Relaxed structures: MgCd2SeTe2

In MgCd2SeTe2, every Mg atom was replaced by Be or Zn. Each began in the structure of MgCd2SeTe2, and the atoms and the lattice relaxed within its symmetry.

MgCd2SeTe2 (P3m1), relaxed in PBEsol (VASP):
{"group": "P3m1", "cell": {"a": 4.475, "c": 10.922}, "sites": [["Cd", "1b", "1/3", "2/3", 0.3169], ["Cd", "1c", "2/3", "1/3", 0.6678], ["Mg", "1a", 0, 0, 0.0177], ["Se", "1b", "1/3", "2/3", 0.0745], ["Te", "1a", 0, 0, 0.7619], ["Te", "1c", "2/3", "1/3", 0.4112]]}

MgCd2SeTe2 (P3m1), relaxed in LDA (Quantum ESPRESSO):
{"group": "P3m1", "cell": {"a": 4.43, "c": 10.79}, "sites": [["Cd", "1b", "1/3", "2/3", 0.3165], ["Cd", "1c", "2/3", "1/3", 0.6679], ["Mg", "1a", 0, 0, 0.0182], ["Se", "1b", "1/3", "2/3", 0.0742], ["Te", "1a", 0, 0, 0.7621], ["Te", "1c", "2/3", "1/3", 0.4111]]}

BeCd2SeTe2 (P3m1), unstable to distortion according to a learned potential, relaxed in PBEsol (VASP):
{"group": "P3m1", "cell": {"a": 4.272, "c": 10.731}, "sites": [["Be", "1a", 0, 0, 0.0095], ["Cd", "1b", "1/3", "2/3", 0.3036], ["Cd", "1c", "2/3", "1/3", 0.6738], ["Se", "1b", "1/3", "2/3", 0.0598], ["Te", "1a", 0, 0, 0.7861], ["Te", "1c", "2/3", "1/3", 0.4171]]}

BeCd2SeTe2 (P3m1), unstable to distortion according to a learned potential, relaxed in LDA (Quantum ESPRESSO):
{"group": "P3m1", "cell": {"a": 4.234, "c": 10.611}, "sites": [["Be", "1a", 0, 0, 0.0101], ["Cd", "1b", "1/3", "2/3", 0.3034], ["Cd", "1c", "2/3", "1/3", 0.6738], ["Se", "1b", "1/3", "2/3", 0.0597], ["Te", "1a", 0, 0, 0.7861], ["Te", "1c", "2/3", "1/3", 0.4169]]}

ZnCd2SeTe2 (P3m1), relaxed in PBEsol (VASP):
{"group": "P3m1", "cell": {"a": 4.389, "c": 10.844}, "sites": [["Cd", "1b", "1/3", "2/3", 0.3118], ["Cd", "1c", "2/3", "1/3", 0.6702], ["Se", "1b", "1/3", "2/3", 0.0695], ["Te", "1a", 0, 0, 0.7715], ["Te", "1c", "2/3", "1/3", 0.414], ["Zn", "1a", 0, 0, 0.0131]]}

ZnCd2SeTe2 (P3m1), relaxed in LDA (Quantum ESPRESSO):
{"group": "P3m1", "cell": {"a": 4.336, "c": 10.747}, "sites": [["Cd", "1b", "1/3", "2/3", 0.3108], ["Cd", "1c", "2/3", "1/3", 0.6698], ["Se", "1b", "1/3", "2/3", 0.0693], ["Te", "1a", 0, 0, 0.7721], ["Te", "1c", "2/3", "1/3", 0.414], ["Zn", "1a", 0, 0, 0.0141]]}
